Relaxed structures: Ni4Hg3Sn3

Biaxial strain was applied to Ni4Hg3Sn3 in the (001) plane. Positive strain is tensile. Indices refer to the conventional cell of the ordered crystal (P2/m). On the hexagonal axes of the simpler crystal in which Sn and Hg aren't told apart, (001) is of the type {10-10}. The atoms and the rest of the lattice relaxed, so that the only stress is the imposed one.

Ni4Hg3Sn3 (P2/m), relaxed in LDA (CP2K):
{"group": "P2/m", "cell": {"a": 5.238, "b": 4.316, "c": 7.493, "beta": 90.31}, "sites": [["Hg", "1f", 0, 0.5, 0.5], ["Hg", "2n", 0.3632, 0.5, 0.1676], ["Ni", "2m", 0.1429, 0, 0.3374], ["Ni", "2n", 0.1328, 0.5, 0.835], ["Sn", "1a", 0, 0, 0], ["Sn", "2m", 0.3531, 0, 0.6695]]}

Ni4Hg3Sn3 (P2/m), -1.5% biaxial strain in the (001) plane, relaxed in PBE (VASP):
{"group": "P2/m", "cell": {"a": 5.297, "b": 4.383, "c": 7.873, "beta": 90.24}, "sites": [["Hg", "1f", 0, 0.5, 0.5], ["Hg", "2n", 0.3667, 0.5, 0.1642], ["Ni", "2m", 0.1446, 0, 0.3335], ["Ni", "2n", 0.1295, 0.5, 0.833], ["Sn", "1a", 0, 0, 0], ["Sn", "2m", 0.35, 0, 0.6672]]}

Ni4Hg3Sn3 (P2/m), -1.5% biaxial strain in the (001) plane, relaxed in LDA (CP2K):
{"group": "P2/m", "cell": {"a": 5.159, "b": 4.251, "c": 7.645, "beta": 90.23}, "sites": [["Hg", "1f", 0, 0.5, 0.5], ["Hg", "2n", 0.3631, 0.5, 0.1628], ["Ni", "2m", 0.1419, 0, 0.3335], ["Ni", "2n", 0.133, 0.5, 0.8304], ["Sn", "1a", 0, 0, 0], ["Sn", "2m", 0.3544, 0, 0.6672]]}

Ni4Hg3Sn3 (P2/m), -0.75% biaxial strain in the (001) plane, relaxed in PBE (VASP):
{"group": "P2/m", "cell": {"a": 5.337, "b": 4.416, "c": 7.791, "beta": 90.31}, "sites": [["Hg", "1f", 0, 0.5, 0.5], ["Hg", "2n", 0.3668, 0.5, 0.1666], ["Ni", "2m", 0.1453, 0, 0.3354], ["Ni", "2n", 0.1295, 0.5, 0.8353], ["Sn", "1a", 0, 0, 0], ["Sn", "2m", 0.3491, 0, 0.668]]}

Ni4Hg3Sn3 (P2/m), -0.75% biaxial strain in the (001) plane, relaxed in LDA (CP2K):
{"group": "P2/m", "cell": {"a": 5.199, "b": 4.283, "c": 7.566, "beta": 90.28}, "sites": [["Hg", "1f", 0, 0.5, 0.5], ["Hg", "2n", 0.3631, 0.5, 0.1653], ["Ni", "2m", 0.1426, 0, 0.3356], ["Ni", "2n", 0.1329, 0.5, 0.8328], ["Sn", "1a", 0, 0, 0], ["Sn", "2m", 0.3535, 0, 0.6684]]}

Ni4Hg3Sn3 (P2/m), +0.75% biaxial strain in the (001) plane, relaxed in PBE (VASP):
{"group": "P2/m", "cell": {"a": 5.418, "b": 4.483, "c": 7.656, "beta": 90.42}, "sites": [["Hg", "1f", 0, 0.5, 0.5], ["Hg", "2n", 0.3667, 0.5, 0.1707], ["Ni", "2m", 0.1447, 0, 0.3383], ["Ni", "2n", 0.1299, 0.5, 0.8391], ["Sn", "1a", 0, 0, 0], ["Sn", "2m", 0.3486, 0, 0.6697]]}

Ni4Hg3Sn3 (P2/m), +0.75% biaxial strain in the (001) plane, relaxed in LDA (CP2K):
{"group": "P2/m", "cell": {"a": 5.277, "b": 4.348, "c": 7.426, "beta": 90.31}, "sites": [["Hg", "1f", 0, 0.5, 0.5], ["Hg", "2n", 0.3631, 0.5, 0.1697], ["Ni", "2m", 0.1427, 0, 0.3392], ["Ni", "2n", 0.1332, 0.5, 0.837], ["Sn", "1a", 0, 0, 0], ["Sn", "2m", 0.3529, 0, 0.6706]]}

Ni4Hg3Sn3 (P2/m), +1.5% biaxial strain in the (001) plane, relaxed in PBE (VASP):
{"group": "P2/m", "cell": {"a": 5.458, "b": 4.516, "c": 7.596, "beta": 90.46}, "sites": [["Hg", "1f", 0, 0.5, 0.5], ["Hg", "2n", 0.3667, 0.5, 0.1725], ["Ni", "2m", 0.1439, 0, 0.3395], ["Ni", "2n", 0.1301, 0.5, 0.8408], ["Sn", "1a", 0, 0, 0], ["Sn", "2m", 0.3488, 0, 0.6705]]}

Ni4Hg3Sn3 (P2/m), +1.5% biaxial strain in the (001) plane, relaxed in LDA (CP2K):
{"group": "P2/m", "cell": {"a": 5.317, "b": 4.38, "c": 7.364, "beta": 90.31}, "sites": [["Hg", "1f", 0, 0.5, 0.5], ["Hg", "2n", 0.3631, 0.5, 0.1717], ["Ni", "2m", 0.1422, 0, 0.3407], ["Ni", "2n", 0.1334, 0.5, 0.8389], ["Sn", "1a", 0, 0, 0], ["Sn", "2m", 0.353, 0, 0.6717]]}

Ni4Hg3Sn3 (P2/m), +1.5% biaxial strain in the (001) plane, other dimensions held, relaxed in PBE (VASP):
{"group": "P2/m", "cell": {"a": 5.458, "b": 4.516, "c": 7.72, "beta": 90.37}, "sites": [["Hg", "1f", 0, 0.5, 0.5], ["Hg", "2n", 0.3673, 0.5, 0.1707], ["Ni", "2m", 0.1429, 0, 0.3385], ["Ni", "2n", 0.1282, 0.5, 0.8395], ["Sn", "1a", 0, 0, 0], ["Sn", "2m", 0.3482, 0, 0.6694]]}

Ni4Hg3Sn3 (P2/m), +1.5% biaxial strain in the (001) plane, other dimensions held, relaxed in LDA (CP2K):
{"group": "P2/m", "cell": {"a": 5.317, "b": 4.38, "c": 7.493, "beta": 90.31}, "sites": [["Hg", "1f", 0, 0.5, 0.5], ["Hg", "2n", 0.3631, 0.5, 0.1694], ["Ni", "2m", 0.1408, 0, 0.3394], ["Ni", "2n", 0.1318, 0.5, 0.837], ["Sn", "1a", 0, 0, 0], ["Sn", "2m", 0.3529, 0, 0.6705]]}
